Relaxed structures from a DFT study of interstitial Mo in GaP (F-43m)

They can include metastable forms and reference structures, such as a clean host or a free molecule. Learned potentials proposed many of the starting structures, and made any amorphous part.

A periodic cell (Ga64MoP64, charge +2, atomic moments summing to 1.6 μB), relaxed in r2SCAN:
129
Lattice="-10.904 0 10.904 0 10.904 10.904 -10.904 10.904 0" pbc="T T T"
Ga -0.014 0.018 0.012
Ga -2.717 2.722 0.009
Ga -2.715 0.017 2.713
Ga -5.443 2.735 2.721
Ga -0.011 2.721 2.715
Ga -2.729 5.447 2.724
Ga -8.178 5.462 2.73
Ga -10.904 8.193 2.726
Ga -5.458 8.182 2.731
Ga -8.188 10.909 2.728
P -4.09 4.094 4.088
P -6.817 6.819 4.091
P -9.541 9.545 4.089
P -12.265 12.27 4.088
Ga -5.423 0.032 5.423
Ga -2.724 2.734 5.44
Ga -0.007 5.435 5.433
Ga -10.903 10.909 5.443
Ga -8.177 2.741 5.453
Ga -10.901 5.462 5.452
Ga -5.452 5.457 5.45
Ga -8.18 8.184 5.45
Ga -2.734 8.18 5.454
Ga -5.456 10.903 5.452
P -6.816 4.098 6.815
P -9.539 6.82 6.814
P -4.093 6.819 6.816
P -12.269 9.54 6.811
P -6.816 9.544 6.814
P -14.991 12.284 6.814
P -9.533 12.273 6.811
P -12.273 15.001 6.814
Ga -10.937 13.602 8.15
Ga -8.208 0.032 8.207
Ga -10.91 2.736 8.187
Ga -5.455 2.74 8.176
Ga -8.181 5.456 8.178
Ga -2.732 5.46 8.176
Ga -10.899 8.182 8.173
Ga -5.452 8.184 8.178
Ga -0.007 8.207 8.199
Ga -13.604 10.936 8.152
Ga -8.178 10.902 8.175
Ga -2.73 10.91 8.186
Ga -16.257 8.376 8.275
Ga -8.357 16.234 8.311
P -9.543 4.094 9.541
P -12.267 6.817 9.53
P -6.816 6.819 9.537
P -9.542 9.544 9.54
P -4.09 9.546 9.54
P -17.721 12.283 9.543
P -12.27 12.269 9.549
P -6.813 12.27 9.531
P -14.995 15.001 9.54
P -12.271 17.727 9.538
P -14.913 9.614 9.622
P -9.625 14.901 9.631
Ga -8.19 2.734 10.907
Ga -10.906 5.447 10.901
Ga -5.455 5.461 10.898
Ga -13.6 8.15 10.934
Ga -8.176 8.18 10.897
Ga -2.728 8.193 10.903
Ga -16.383 10.935 10.93
Ga -10.9 10.902 10.9
Ga -5.444 10.91 10.901
Ga -13.637 13.642 10.897
Ga -8.148 13.598 10.939
Ga -10.933 16.386 10.932
P -12.268 4.093 12.266
P -15.004 6.817 12.267
P -9.537 6.817 12.262
P -17.724 9.539 12.266
P -12.264 9.547 12.271
P -6.814 9.541 12.263
P -20.446 12.271 12.269
P -14.986 12.269 12.264
P -9.547 12.264 12.274
P -4.089 12.272 12.264
P -17.721 15.002 12.263
P -12.267 14.99 12.267
P -6.816 15.005 12.268
P -14.997 17.727 12.265
P -9.534 17.729 12.263
P -12.268 20.448 12.267
Ga -8.197 5.436 13.626
Ga -10.925 8.153 13.609
Ga -5.432 8.206 13.627
Ga -13.634 10.902 13.634
Ga -8.153 10.927 13.612
Ga -16.385 13.602 13.598
Ga -10.898 13.64 13.636
Ga -13.601 16.387 13.601
P -9.598 9.596 14.937
P -14.902 14.9 14.908
P -12.273 6.817 14.997
P -14.995 9.544 14.993
P -17.724 12.274 15.002
P -12.26 12.264 14.987
P -6.815 12.284 14.991
P -20.457 14.989 14.982
P -9.541 15.002 14.993
P -17.696 17.7 14.999
P -12.272 17.73 15
P -14.985 20.466 14.981
Ga -16.217 16.232 16.181
Ga -8.264 8.319 16.277
Ga -19.095 13.653 16.345
Ga -13.646 19.106 16.342
Ga -10.923 10.928 16.382
Ga -13.595 13.598 16.385
P -12.273 9.542 17.72
P -15.003 12.271 17.721
P -9.543 12.284 17.72
P -12.266 15.006 17.718
P -17.714 15.056 17.723
P -20.446 17.701 17.741
Mo -17.714 17.722 17.725
P -15.042 17.707 17.711
P -17.708 20.501 17.73
Ga -16.344 13.646 19.094
Ga -13.639 16.344 19.093
P -12.27 12.272 20.444
P -17.727 17.708 20.396
P -14.984 14.989 20.454
P -20.459 20.466 20.453
Ga -16.345 16.344 21.799
Ga -19.097 19.106 21.792

A periodic cell (Ga64MoP64), relaxed in r2SCAN:
129
Lattice="-10.904 0 10.904 0 10.904 10.904 -10.904 10.904 0" pbc="T T T"
Ga -0.005 0.005 0.004
Ga -2.727 2.728 -0.001
Ga -2.722 0.004 2.722
Ga -5.449 2.727 2.725
Ga -0.001 2.727 2.726
Ga -2.727 5.448 2.727
Ga -8.18 5.454 2.725
Ga -10.905 8.178 2.726
Ga -5.454 8.178 2.726
Ga -8.18 10.904 2.727
P -4.09 4.089 4.09
P -6.816 6.815 4.09
P -9.542 9.54 4.088
P -12.265 12.267 4.088
Ga -2.724 2.727 5.45
Ga -8.178 2.726 5.452
Ga -10.905 5.454 5.451
Ga -5.453 5.453 5.452
Ga -8.18 8.179 5.451
Ga -2.726 8.178 5.454
Ga -10.903 10.904 5.45
Ga -5.453 10.904 5.452
P -6.815 4.089 6.815
P -9.541 6.815 6.814
P -4.09 6.814 6.816
P -12.267 9.537 6.808
P -6.816 9.54 6.815
P -14.996 12.27 6.808
P -9.538 12.265 6.81
P -12.27 14.996 6.811
Ga -10.906 2.727 8.181
Ga -5.452 2.726 8.177
Ga -8.178 5.452 8.178
Ga -2.725 5.454 8.179
Ga -10.905 8.178 8.176
Ga -5.451 8.179 8.179
Ga -13.616 10.919 8.158
Ga -8.178 10.904 8.177
Ga -2.728 10.904 8.18
Ga -10.924 13.611 8.159
Ga -16.27 8.274 8.266
Ga -8.275 16.265 8.275
P -9.54 4.088 9.54
P -12.265 6.809 9.535
P -6.814 6.815 9.541
P -9.541 9.539 9.541
P -4.088 9.54 9.542
P -17.726 12.27 9.537
P -12.27 12.264 9.544
P -6.81 12.264 9.537
P -14.995 14.994 9.539
P -12.268 17.724 9.539
P -14.942 9.588 9.593
P -9.594 14.935 9.595
Ga -8.181 2.727 10.905
Ga -10.904 5.448 10.902
Ga -5.451 5.454 10.905
Ga -13.613 8.156 10.922
Ga -8.176 8.178 10.904
Ga -2.725 8.178 10.905
Ga -16.377 10.92 10.919
Ga -10.902 10.901 10.901
Ga -5.45 10.904 10.902
Ga -13.635 13.634 10.9
Ga -8.159 13.611 10.924
Ga -10.921 16.373 10.921
P -12.268 4.088 12.266
P -14.998 6.809 12.27
P -9.536 6.809 12.264
P -17.726 9.537 12.268
P -12.267 9.541 12.268
P -6.808 9.537 12.266
P -20.446 12.267 12.269
P -14.99 12.264 12.264
P -9.544 12.264 12.27
P -4.088 12.268 12.265
P -17.724 14.996 12.264
P -12.267 14.987 12.267
P -6.811 14.997 12.27
P -14.995 17.724 12.266
P -9.54 17.724 12.268
P -12.267 20.445 12.267
Ga -10.921 8.155 13.613
Ga -13.633 10.9 13.633
Ga -8.157 10.919 13.616
Ga -16.375 13.611 13.61
Ga -10.9 13.633 13.634
Ga -19.08 16.355 13.643
Ga -13.614 16.373 13.613
Ga -16.35 19.084 13.643
P -9.591 9.587 14.944
P -14.94 14.935 14.94
P -12.269 6.808 14.999
P -14.994 9.539 14.994
P -17.724 12.265 14.996
P -12.264 12.264 14.99
P -6.808 12.27 14.997
P -20.448 14.991 14.99
P -9.54 14.994 14.995
P -17.71 17.72 14.987
P -12.267 17.724 14.995
P -14.987 20.453 14.986
Ga -8.265 8.273 16.269
Ga -16.261 16.266 16.257
Ga -13.644 19.085 16.35
Ga -10.919 10.92 16.378
Ga -19.084 13.644 16.355
Ga -13.61 13.611 16.375
Ga -21.793 16.355 16.359
Ga -16.353 21.796 16.353
P -12.268 9.537 17.727
P -14.997 12.265 17.724
P -9.537 12.27 17.726
P -17.721 14.992 17.717
P -12.265 14.997 17.724
P -20.449 17.72 17.729
Mo -17.721 17.731 17.717
P -14.991 17.723 17.708
P -17.719 20.455 17.72
Ga -16.357 13.644 19.081
Ga -13.646 16.357 19.078
Ga -21.794 19.084 19.088
Ga -19.085 21.796 19.086
P -12.269 12.268 20.446
P -14.991 14.992 20.446
P -17.73 17.722 20.45
P -20.452 20.453 20.452
Ga -16.359 16.356 21.794
Ga -19.088 19.085 21.795

A periodic cell (Ga64MoP64, charge +1, atomic moments summing to 0.8 μB), relaxed in r2SCAN:
129
Lattice="-10.904 0 10.904 0 10.904 10.904 -10.904 10.904 0" pbc="T T T"
Ga -0.011 0.015 0.009
Ga -2.717 0.014 2.716
Ga -5.447 2.732 2.722
Ga -2.728 5.448 2.727
Ga -8.18 5.46 2.727
Ga -10.905 8.187 2.726
Ga -5.457 8.183 2.73
Ga -8.184 10.912 2.732
P -4.091 4.091 4.09
P -6.817 6.818 4.091
P -9.542 9.545 4.089
P -12.264 12.272 4.088
Ga -5.433 0.014 5.433
Ga -2.723 2.732 5.446
Ga -10.899 10.912 5.446
Ga -8.178 2.735 5.453
Ga -10.903 5.46 5.45
Ga -5.452 5.456 5.451
Ga -8.179 8.185 5.451
Ga -2.732 8.183 5.456
Ga -5.455 10.911 5.454
P -6.816 4.095 6.815
P -9.539 6.819 6.813
P -4.092 6.818 6.816
P -12.265 9.54 6.807
P -6.816 9.546 6.815
P -14.993 12.278 6.812
P -9.53 12.28 6.808
P -12.271 15.003 6.812
Ga -8.198 0.014 8.197
Ga -10.908 2.732 8.184
Ga -5.454 2.734 8.177
Ga -13.632 5.452 8.184
Ga -8.18 5.456 8.178
Ga -2.729 5.459 8.179
Ga -10.9 8.183 8.174
Ga -5.452 8.184 8.178
Ga -13.618 10.918 8.155
Ga -8.176 10.911 8.176
Ga -2.733 10.912 8.183
Ga -10.937 13.602 8.153
Ga -10.899 19.095 8.196
Ga -16.276 8.295 8.254
Ga -8.347 16.282 8.342
P -9.541 4.091 9.54
P -12.26 6.816 9.536
P -6.814 6.818 9.538
P -9.539 9.547 9.538
P -4.09 9.546 9.541
P -17.723 12.278 9.541
P -12.277 12.26 9.544
P -6.807 12.281 9.527
P -14.995 14.999 9.54
P -12.27 17.727 9.541
P -14.943 9.583 9.593
P -9.623 14.902 9.622
Ga -13.628 2.73 10.906
Ga -8.185 2.732 10.907
Ga -10.903 5.448 10.902
Ga -16.35 5.454 10.9
Ga -5.452 5.46 10.902
Ga -13.609 8.154 10.925
Ga -8.175 8.183 10.899
Ga -2.727 8.187 10.903
Ga -16.381 10.919 10.918
Ga -10.901 10.902 10.9
Ga -5.447 10.913 10.898
Ga -13.638 13.635 10.897
Ga -8.152 13.602 10.935
Ga -10.932 16.377 10.931
Ga -8.199 19.096 10.896
P -12.267 4.093 12.267
P -14.998 6.817 12.274
P -9.537 6.817 12.259
P -17.729 9.54 12.269
P -12.268 9.546 12.267
P -6.808 9.541 12.264
P -20.447 12.272 12.271
P -14.991 12.261 12.259
P -9.544 12.261 12.275
P -4.088 12.273 12.263
P -17.722 15.003 12.263
P -12.268 14.982 12.268
P -6.813 15.003 12.27
P -14.993 17.726 12.264
P -9.542 17.727 12.269
P -12.267 20.449 12.267
Ga -10.908 2.729 13.627
Ga -8.186 5.453 13.632
Ga -10.927 8.155 13.608
Ga -13.635 10.902 13.633
Ga -8.155 10.919 13.617
Ga -16.383 13.603 13.599
Ga -10.898 13.635 13.636
Ga -13.606 16.376 13.604
Ga -16.338 19.096 13.635
P -9.594 9.584 14.942
P -14.915 14.903 14.915
P -12.275 6.817 14.997
P -14.997 9.546 14.996
P -17.728 12.28 15.006
P -12.26 12.261 14.99
P -6.813 12.278 14.993
P -20.454 15.003 14.985
P -9.54 14.999 14.994
P -17.691 17.704 14.99
P -12.266 17.727 14.992
P -14.984 20.463 14.982
Ga -16.191 16.287 16.193
Ga -10.902 5.453 16.349
Ga -8.26 8.29 16.275
Ga -13.637 19.097 16.336
Ga -10.919 10.92 16.38
Ga -13.599 13.602 16.382
Ga -19.083 13.678 16.358
P -12.271 9.54 17.727
P -15.007 12.28 17.727
P -9.541 12.278 17.722
P -12.263 15.002 17.721
P -17.723 15.092 17.719
P -20.447 17.704 17.747
Mo -17.721 17.723 17.719
P -14.989 17.706 17.691
P -17.721 20.491 17.718
Ga -16.359 13.68 19.078
P -12.272 12.273 20.445
P -17.75 17.703 20.444
P -14.986 15.003 20.452
P -20.457 20.463 20.454

A periodic cell (Ga27MoP27, charge +2, net moment 2 μB), relaxed in HSE06:
55
Lattice="-8.178 0 8.178 0 8.178 8.178 -8.178 8.178 0" pbc="T T T"
Ga -2.743 5.432 2.718
Ga -5.474 8.179 2.708
Ga -8.188 10.867 2.702
P -4.1 4.077 4.081
P -6.82 6.793 4.077
P -9.555 9.534 4.085
Ga -2.742 2.722 5.438
Ga -5.462 5.432 5.439
Ga -8.194 8.155 5.397
Ga -0.013 5.458 5.464
Ga -10.813 5.62 5.541
Ga -2.727 8.179 5.451
Ga -5.637 10.763 5.574
P -6.82 4.06 6.793
P -4.094 6.791 6.795
P -12.275 9.536 6.803
P -9.555 12.251 6.804
P -9.473 6.846 6.887
P -6.89 9.43 6.89
Ga -8.178 5.363 8.18
Ga -2.716 5.457 8.171
Ga -5.403 8.144 8.185
Ga -10.964 8.155 8.164
Ga -0.011 8.163 8.169
Ga -13.657 10.868 8.173
Ga -8.187 10.928 8.17
Ga -2.73 10.872 8.151
Ga -5.48 13.633 8.156
P -9.565 4.06 9.538
P -12.283 6.793 9.539
P -6.872 6.83 9.484
P -9.467 9.428 9.464
P -15.01 9.519 9.528
P -4.1 9.54 9.537
P -12.249 12.225 9.546
P -6.822 12.256 9.536
P -9.548 14.987 9.527
Ga -10.777 10.759 10.725
Ga -5.544 5.566 10.823
Ga -2.71 8.182 10.871
Ga -5.459 10.902 10.899
Ga -8.202 13.632 10.88
Ga -8.172 8.143 10.952
P -9.605 12.233 12.244
P -9.563 6.791 12.262
P -6.822 9.539 12.257
P -12.275 9.585 12.259
P -14.998 12.227 12.285
Mo -12.275 12.252 12.261
P -12.265 15.011 12.271
Ga -5.489 8.182 13.647
Ga -8.207 10.872 13.627
P -12.292 12.234 14.93
P -9.547 9.517 14.988
P -15.01 14.986 14.987

A periodic cell (Ga27MoP27, charge +1, net moment 1 μB), relaxed in HSE06:
55
Lattice="-8.178 0 8.178 0 8.178 8.178 -8.178 8.178 0" pbc="T T T"
Ga -2.741 5.441 2.72
Ga -8.178 10.887 2.72
P -4.1 4.076 4.08
P -6.815 6.796 4.065
P -9.554 9.532 4.08
Ga -2.739 2.717 5.441
Ga -5.459 5.442 5.44
Ga -8.205 8.136 5.395
Ga -10.837 5.539 5.514
Ga -8.182 13.622 5.469
Ga -5.629 10.804 5.606
P -6.815 4.063 6.795
P -4.081 6.795 6.796
P -12.28 9.532 6.803
P -9.548 12.244 6.809
P -9.509 6.811 6.852
P -6.891 9.413 6.875
Ga -8.188 5.374 8.171
Ga -10.966 8.137 8.154
Ga -5.409 8.137 8.185
Ga -13.64 10.888 8.18
Ga -8.19 10.896 8.17
Ga -2.74 10.89 8.157
Ga -10.887 13.623 8.177
Ga -5.491 13.624 8.161
P -9.562 4.063 9.544
P -12.296 6.796 9.544
P -6.867 6.815 9.49
P -9.487 9.414 9.468
P -15.006 9.537 9.531
P -4.096 9.532 9.537
P -12.236 12.232 9.54
P -6.829 12.245 9.529
P -9.542 14.994 9.524
Ga -10.751 10.807 10.734
Ga -5.541 5.533 10.822
Ga -8.174 8.137 10.946
Ga -13.64 8.205 10.898
Ga -2.719 8.168 10.881
Ga -5.462 10.894 10.896
Ga -8.195 13.624 10.868
P -9.557 12.235 12.217
P -9.562 6.795 12.276
P -6.821 9.531 12.261
P -12.279 9.621 12.259
P -14.996 12.232 12.299
Mo -12.278 12.265 12.258
P -12.278 15.006 12.258
Ga -10.917 8.206 13.616
Ga -5.479 8.168 13.637
Ga -8.199 10.888 13.618
P -9.55 9.538 14.985
P -12.322 12.234 14.975
P -15.013 14.994 14.992
Ga -8.19 8.183 16.346

A periodic cell (Ga27MoP27), relaxed in HSE06:
55
Lattice="-8.178 0 8.178 0 8.178 8.178 -8.178 8.178 0" pbc="T T T"
Ga -2.726 5.454 2.727
P -4.088 4.086 4.091
P -6.813 6.806 4.077
P -9.544 9.542 4.085
Ga -8.181 8.169 5.417
Ga -10.825 5.545 5.536
Ga -5.454 5.454 5.454
Ga -5.547 10.814 5.55
Ga -10.902 10.904 5.456
P -6.807 4.069 6.809
P -4.074 6.805 6.814
P -12.273 9.542 6.813
P -9.539 12.269 6.817
P -9.495 6.842 6.863
P -6.856 9.478 6.864
Ga -8.181 0.014 8.177
Ga -8.177 5.398 8.182
Ga -10.941 8.168 8.178
Ga -5.41 8.168 8.185
Ga -13.619 10.903 8.2
Ga -8.178 10.925 8.181
Ga -10.891 13.628 8.197
Ga -5.466 13.631 8.164
P -12.281 6.807 9.547
P -6.856 6.843 9.501
P -14.993 9.543 9.543
P -9.494 9.477 9.502
P -12.247 12.269 9.546
P -6.816 12.271 9.544
P -9.535 15.005 9.536
P -9.547 4.069 9.553
P -4.08 9.543 9.55
Ga -5.53 5.543 10.827
Ga -10.811 10.815 10.807
Ga -13.631 8.195 10.906
Ga -8.173 8.168 10.947
Ga -16.333 10.904 10.92
Ga -5.455 10.904 10.904
Ga -8.197 13.63 10.894
Ga -10.901 16.341 10.907
P -9.55 12.275 12.247
P -9.543 6.805 12.285
P -12.27 9.546 12.265
P -6.81 9.543 12.278
P -14.984 12.27 12.29
Mo -12.27 12.291 12.266
P -12.265 14.996 12.271
Ga -10.908 8.195 13.628
Ga -8.202 10.908 13.618
Ga -16.337 13.627 13.644
Ga -13.63 16.341 13.634
P -9.545 9.546 14.991
P -12.289 12.274 14.992
P -15 15.005 15.001
Ga -10.917 10.907 16.338

A periodic cell (Ga27MoP27, charge -1, net moment 1 μB), relaxed in HSE06:
55
Lattice="-8.178 0 8.178 0 8.178 8.178 -8.178 8.178 0" pbc="T T T"
P -4.088 4.096 4.092
P -6.811 6.821 4.088
P -9.543 9.542 4.093
Ga -8.176 8.168 5.432
Ga -10.83 5.534 5.534
Ga -5.459 5.455 5.461
Ga -10.899 10.908 5.459
Ga -5.554 10.772 5.552
P -6.808 4.059 6.811
P -4.082 6.818 6.813
P -12.266 9.542 6.813
P -9.539 12.283 6.818
P -9.499 6.84 6.861
P -6.869 9.493 6.879
Ga -8.182 0.015 8.176
Ga -8.177 5.396 8.181
Ga -10.928 8.168 8.182
Ga -5.424 8.166 8.182
Ga -13.613 10.897 8.211
Ga -8.175 10.933 8.183
Ga -10.904 13.633 8.201
P -12.272 6.821 9.549
P -6.853 6.841 9.503
P -9.48 9.493 9.488
P -4.086 9.542 9.549
P -6.814 12.287 9.546
P -9.541 15.01 9.543
P -9.546 4.059 9.551
P -14.986 9.532 9.55
P -12.242 12.261 9.553
Ga -5.529 5.527 10.825
Ga -10.805 10.771 10.806
Ga -10.897 5.455 10.899
Ga -13.604 8.203 10.935
Ga -8.175 8.167 10.933
Ga -16.323 10.898 10.925
Ga -5.456 10.908 10.902
Ga -8.2 13.637 10.909
Ga -10.914 16.346 10.921
P -9.556 12.269 12.242
P -9.543 6.818 12.275
P -6.81 9.543 12.272
P -12.272 9.596 12.264
P -14.98 12.263 12.294
Mo -12.271 12.264 12.266
P -12.268 14.982 12.268
Ga -10.937 8.202 13.596
Ga -8.213 10.903 13.612
Ga -16.333 13.633 13.631
Ga -13.617 16.346 13.621
P -9.555 9.535 14.981
P -12.295 12.267 14.985
P -14.993 15.01 14.996
Ga -10.922 10.902 16.326
Ga -13.629 13.637 16.339

A periodic cell (Ga27MoP27, charge +4, net moment 2 μB), relaxed in HSE06:
55
Lattice="-8.178 0 8.178 0 8.178 8.178 -8.178 8.178 0" pbc="T T T"
Ga -0.119 0.12 0.096
Ga -2.671 2.681 0.086
Ga -5.479 5.494 0.201
Ga -2.61 0.122 2.629
Ga -0.061 2.676 2.63
Ga -8.138 5.454 2.748
Ga -5.459 8.147 2.748
Ga -5.438 2.738 2.76
Ga -2.738 5.435 2.759
P -4.091 4.09 4.101
P -6.799 6.8 4.103
P -9.514 9.555 4.134
Ga -5.449 0.183 5.448
Ga -2.741 2.746 5.445
Ga -10.712 5.447 5.444
Ga -8.151 8.152 5.444
Ga -8.161 2.744 5.465
Ga -5.45 5.442 5.456
Ga -0.192 5.438 5.456
Ga -2.751 8.152 5.466
Ga -5.458 10.718 5.451
P -6.811 4.089 6.808
P -9.519 6.839 6.841
P -4.101 6.803 6.809
P -12.229 9.547 6.844
P -6.833 9.508 6.846
P -9.57 12.235 6.861
Ga -5.463 2.739 8.147
Ga -8.163 5.435 8.15
Ga -2.765 5.454 8.163
Ga -5.441 8.149 8.164
Ga -10.885 8.183 8.195
Ga -8.176 10.895 8.187
P -9.542 4.13 9.54
P -6.859 6.838 9.514
P -14.945 9.532 9.541
P -4.13 9.537 9.543
P -9.543 9.555 9.542
P -12.254 12.226 9.524
P -9.539 14.932 9.544
P -12.221 6.835 9.575
P -6.825 12.226 9.567
Ga -5.422 5.499 10.709
Ga -8.198 8.187 10.889
Ga -10.904 10.895 10.903
P -9.558 6.841 12.246
P -12.248 9.509 12.245
P -6.852 9.549 12.241
P -9.508 12.235 12.23
P -14.991 12.232 12.291
P -12.244 14.958 12.258
Mo -13.633 13.627 13.633
P -9.565 9.555 14.954
P -12.266 12.244 14.974
P -15 14.956 15.015

A periodic cell (Ga27MoP27, charge -2), relaxed in HSE06:
55
Lattice="-8.178 0 8.178 0 8.178 8.178 -8.178 8.178 0" pbc="T T T"
Ga -8.209 8.171 0.045
Ga -2.731 5.451 2.741
Ga -10.89 8.093 2.833
Ga -5.449 8.212 2.789
Ga -8.147 10.924 2.791
P -4.107 4.079 4.106
P -6.838 6.814 4.1
P -9.535 9.557 4.124
Ga -10.267 6.061 4.665
Ga -5.473 5.459 5.462
Ga -8.248 8.112 5.486
Ga -10.916 10.896 5.472
Ga -8.152 13.627 5.481
Ga -5.494 10.931 5.709
P -6.837 4.063 6.813
P -9.637 6.758 6.83
P -4.083 6.81 6.827
P -12.298 9.534 6.84
P -6.847 9.468 6.848
P -9.531 12.25 6.825
Ga -8.251 5.42 8.145
Ga -10.962 8.1 8.169
Ga -5.415 8.182 8.216
Ga -13.626 10.92 8.222
Ga -8.152 10.899 8.189
Ga -10.887 13.615 8.19
P -9.508 9.419 9.44
P -6.871 6.803 9.47
P -6.808 12.273 9.546
P -9.549 4.061 9.571
P -12.311 6.81 9.59
P -14.996 9.549 9.574
P -4.043 9.53 9.581
P -12.228 12.268 9.576
P -9.55 14.972 9.558
Ga -5.535 5.51 10.826
Ga -10.857 10.696 10.766
Ga -8.171 8.156 10.921
Ga -5.457 10.887 10.891
Ga -8.252 13.601 10.97
P -9.571 12.018 12.144
P -9.541 6.809 12.298
P -6.823 9.536 12.279
P -12.275 9.602 12.316
P -14.937 12.275 12.336
P -12.461 15.005 12.278
Mo -12.139 12.395 12.37
Ga -10.91 8.211 13.639
Ga -8.22 10.861 13.629
Ga -5.52 8.169 13.679
P -12.183 12.39 14.912
P -9.556 9.538 15.039
P -15.025 15 15.056
Ga -10.972 10.952 16.318
Ga -13.6 13.586 16.322

A periodic cell (Ga27MoP27, charge -4), relaxed in HSE06:
55
Lattice="-8.178 0 8.178 0 8.178 8.178 -8.178 8.178 0" pbc="T T T"
Ga -2.73 5.446 2.718
Ga -10.917 8.066 2.869
P -4.123 4.093 4.107
P -6.858 6.861 4.106
P -9.53 9.558 4.124
Ga -10.325 6.051 4.629
Ga -2.746 2.719 5.465
Ga -5.487 5.49 5.456
Ga -8.168 8.228 5.563
Ga -4.672 10.58 6.206
P -6.855 4.07 6.789
P -9.608 6.777 6.755
P -4.116 6.866 6.813
P -12.326 9.531 6.823
P -6.778 9.643 6.824
P -9.569 12.29 6.814
Ga -8.306 5.398 8.14
Ga -10.986 8.054 8.118
Ga -2.915 10.901 8.054
Ga -5.444 13.543 8.143
Ga -5.471 2.749 8.217
Ga -2.765 5.464 8.183
Ga -5.474 8.24 8.198
Ga -0.043 8.176 8.192
Ga -8.164 10.928 8.15
P -9.464 9.381 9.327
P -6.89 6.776 9.437
P -9.573 14.987 9.539
P -9.589 4.019 9.559
P -12.34 6.8 9.579
P -4.074 9.505 9.635
P -15.023 9.558 9.566
P -12.266 12.271 9.609
P -6.871 12.289 9.584
Ga -10.821 10.654 10.633
Ga -5.705 5.432 10.903
Ga -8.187 8.118 10.88
Ga -5.478 10.89 10.896
Ga -13.621 8.239 10.951
Ga -16.303 10.981 11
Ga -8.338 13.623 11.029
P -12.2 9.661 12.171
P -9.658 11.961 12.153
P -9.544 6.798 12.286
P -6.835 9.515 12.253
P -12.543 14.943 12.272
P -14.86 12.166 12.437
Mo -12.215 12.326 12.497
Ga -10.941 8.267 13.605
Ga -8.222 10.841 13.601
Ga -16.302 13.589 13.599
Ga -5.556 8.141 13.678
P -9.543 9.546 15.013
P -11.93 12.779 14.953
P -15.053 14.979 15.062

A periodic cell (Ga27MoP27, charge +6), relaxed in HSE06:
55
Lattice="-8.178 0 8.178 0 8.178 8.178 -8.178 8.178 0" pbc="T T T"
Ga -0.125 0.119 0.13
Ga -2.581 2.579 0.123
Ga -5.443 5.471 0.245
Ga -2.582 0.12 2.584
Ga -0.123 2.575 2.584
Ga -5.421 2.741 2.747
Ga -2.743 5.413 2.748
Ga -8.125 5.445 2.756
Ga -5.45 8.123 2.757
P -4.086 4.08 4.091
P -6.784 6.778 4.099
P -9.518 9.514 4.154
Ga -5.445 0.247 5.44
Ga -2.744 2.741 5.427
Ga -5.441 5.422 5.447
Ga -10.638 5.467 5.444
Ga -0.241 5.469 5.438
Ga -8.125 8.121 5.436
Ga -5.447 10.641 5.44
Ga -8.136 2.741 5.457
Ga -2.75 8.126 5.455
P -6.795 4.075 6.8
P -4.091 6.78 6.789
P -6.84 9.494 6.846
P -9.553 12.218 6.834
P -9.495 6.847 6.863
P -12.209 9.555 6.851
Ga -5.454 2.74 8.139
Ga -8.135 5.416 8.137
Ga -2.75 5.446 8.131
Ga -5.426 8.126 8.129
Ga -10.871 8.194 8.194
Ga -8.171 10.893 8.174
P -9.526 4.127 9.531
P -6.861 6.854 9.494
P -14.913 9.517 9.543
P -4.142 9.519 9.522
P -9.532 9.563 9.529
P -12.227 12.22 9.508
P -9.529 14.896 9.538
P -12.199 6.845 9.57
P -6.829 12.216 9.558
Ga -5.45 5.468 10.639
Ga -8.194 8.198 10.868
Ga -10.89 10.891 10.89
P -9.565 6.849 12.2
P -12.219 9.495 12.223
P -6.851 9.559 12.208
P -9.504 12.217 12.228
P -14.936 12.277 12.306
P -12.284 14.938 12.292
Mo -13.614 13.606 13.623
P -9.535 9.518 14.918
P -12.299 12.278 14.938
P -14.949 14.939 14.952

A periodic cell (Ga27MoP27, charge -3, net moment 1 μB), relaxed in HSE06:
55
Lattice="-8.178 0 8.178 0 8.178 8.178 -8.178 8.178 0" pbc="T T T"
Ga -2.724 5.447 2.729
Ga -10.888 8.055 2.867
P -4.113 4.086 4.102
P -6.854 6.839 4.098
P -9.531 9.563 4.122
Ga -10.328 6.065 4.641
Ga -5.488 5.469 5.454
Ga -8.201 8.184 5.521
Ga -10.92 10.897 5.47
Ga -4.991 10.712 6.012
P -6.854 4.069 6.803
P -9.625 6.774 6.779
P -4.109 6.835 6.812
P -12.315 9.535 6.829
P -9.564 12.281 6.82
P -6.818 9.57 6.855
Ga -8.287 5.416 8.138
Ga -10.975 8.086 8.143
Ga -2.829 10.937 8.124
Ga -5.434 13.566 8.144
Ga -2.752 5.457 8.197
Ga -5.444 8.207 8.204
Ga -0.043 8.176 8.198
Ga -13.647 10.918 8.222
Ga -8.172 10.93 8.169
P -6.894 6.801 9.443
P -9.495 9.421 9.382
P -9.557 14.983 9.54
P -9.549 4.041 9.579
P -12.319 6.802 9.584
P -15.018 9.545 9.568
P -4.053 9.511 9.601
P -12.28 12.283 9.603
P -6.834 12.277 9.559
Ga -10.849 10.694 10.695
Ga -5.687 5.457 10.873
Ga -8.191 8.142 10.891
Ga -5.465 10.885 10.888
Ga -13.625 8.226 10.953
Ga -16.286 10.955 11.001
Ga -8.287 13.613 10.98
P -9.612 12.013 12.146
P -12.216 9.617 12.239
P -9.527 6.792 12.287
P -6.838 9.528 12.257
P -12.541 14.965 12.257
P -14.856 12.181 12.418
Mo -12.2 12.344 12.423
Ga -10.918 8.215 13.615
Ga -8.228 10.857 13.61
Ga -16.294 13.588 13.622
Ga -5.549 8.158 13.675
P -11.989 12.611 14.948
P -9.567 9.545 15.017
P -15.041 14.989 15.056
